Computed properties of Ti3VCN3 (Amm2)

The starting structure is that of TiN (Fm-3m), with 1/4 of the N replaced by C and 1/4 of the Ti replaced by V in one ordered arrangement.

Method
The geometry is from PBE (VASP, 520 eV cutoff) under symmetry constraints. Values from the machine-learned potential MACE-MPA-0 follow a separate relaxation.

Computing times, on virtual CPUs of a shared server
Method | k-points | One run
PBE (VASP) | 11×7×7 | 2.2 min on 1 CPU
SCAN (VASP) | 11×7×7 | 4.2 min on 2 CPUs
MACE-MPA-0 | n/a | under 1 s on 1 CPU
One run is the wall time to compute the 8-atom cell from scratch, at fixed geometry with those k-points, plus any analysis of its bands, orbitals and charges, which differs between methods.

The density of states is a broadened average over interpolated bands, and can be 20% or more from the value at the Fermi level itself. The formation energy's elemental references include diamond-cubic C.

Structure
The crystal is orthorhombic (Amm2). Its primitive cell in POSCAR format:
Ti3VCN3
1.0
2.9892 0 0
0 4.2413 2.9939
0 -4.2413 2.9939
C N Ti V
1 3 3 1
Direct
0.5 0.7537 0.7537
0 0.25 0.7515
0.5 0.2473 0.2473
0 0.7515 0.25
0.5 0.0001 0.5031
0.5 0.5031 0.0001
0 0.5058 0.5058
0 0.9885 0.9885

Properties
Method | Formation energy (eV/atom) | Volume per atom (Å³) | Bulk modulus (GPa) | Density of states at E_F (states/eV per atom)
PBE | −1.393 | 9.49 | n/a | 0.43
MACE-MPA-0 | −1.438 | 9.36 | 270 | n/a

It has no band gap in PBE, and the states at the Fermi level are mainly Ti d and V d.

Stability
At 0 K, MACE-MPA-0 finds no imaginary vibration in a supercell of 64 atoms.